Computed properties of MgTi2Au3 (P4/mmm)

This crystal was built from MgTi2Pd3 (P4/mmm) by replacing Pd by Au.

Method
We optimised the atoms and lattice with plane-wave r2SCAN in our DFT code, keeping the symmetry. We then ran LDA+SOC (VASP) on the result. For comparison we relaxed it with the hybrid HSE06 (our DFT code) and PBEsol (our DFT code).

Computing times, on virtual CPUs of a shared Intel Xeon server
Method | k-points | One run
r2SCAN (our DFT code) | 14×14×4 | 2.2 min on 2 CPUs
r2SCAN (VASP) | 14×14×4 | not given
PBEsol (our DFT code) | 14×14×4 | 2.4 min on 1 CPU
LDA+SOC (VASP) | 14×14×4 | not given
r2SCAN+D3(BJ) (our DFT code) | 14×14×4 | 89 s on 2 CPUs
HSE06 (our DFT code) | 11×11×3 | 86 s on 8 CPUs
PBEsol+DMFT (w2dynamics) | 16×16×4 | not given
One run is the wall time to compute the 6-atom cell from scratch, at fixed geometry with those k-points, plus any analysis of its bands, orbitals and charges, which differs between methods. DMFT's k-points and times are for primitive cells, which can have fewer atoms, and one run covers its bands and all the iterations of its loop.

r2SCAN tends to overstate a metal's moments. HSE06 tends to make a metal's bands too wide and its moments too large, so a GGA is often nearer to measurement. The density of states is a broadened average over interpolated bands, and can be 20% or more from the value at the Fermi level itself. Bulk MgTi2Au3 was computed with parallel spins. At its relaxed geometry under PBEsol, one antiparallel start ends within 15 meV per magnetic atom, so the true order is left open. That test may not hold for r2SCAN, which finds much larger moments.

Structure
The crystal is tetragonal (P4/mmm). Its primitive cell in extended XYZ format, in Å:
6
Lattice="3.0346 0 0 0 3.0346 0 0 0 11.1683" pbc="T T T"
Mg 0 0 0
Ti 0 0 3.698
Ti 0 0 7.47
Au 1.517 1.517 5.584
Au 1.517 1.517 1.871
Au 1.517 1.517 9.297

Stability
At 0 K, r2SCAN finds no imaginary vibration at the zone centre.

Properties
Property | r2SCAN | HSE06 | PBEsol | LDA+SOC
Formation energy (eV/atom) | −0.488 | −0.463 | −0.457 | n/a
Spin moment per atom (μB) | 0.34 | 0.35 | 0.17 | 0.00
Volume per atom (Å³) | 17.14 | 17.20 | 16.70 | n/a
Bulk modulus (GPa) | n/a | n/a | 115 | n/a
Density of states at E_F (states/eV per atom) | 0.65 | 0.49 | 0.95 | 1.09
Highest phonon at Γ (cm⁻¹) | 244 | 235 | 248 | n/a

It has no band gap in r2SCAN, and the states at the Fermi level are mainly Ti d. It has none in HSE06 either. The machine-learned potential SevenNet-l3i5 has no result, as it relaxes the parent to another structure. Dynamical mean-field theory (PBEsol+DMFT in w2dynamics; U = 3.7 eV and J = 0.57 eV on Ti d) describes the paramagnet at 600 K. Such results depend on U and J. The paramagnet is a Fermi liquid. It has a mass enhancement of 1.5 and no large unscreened d moment.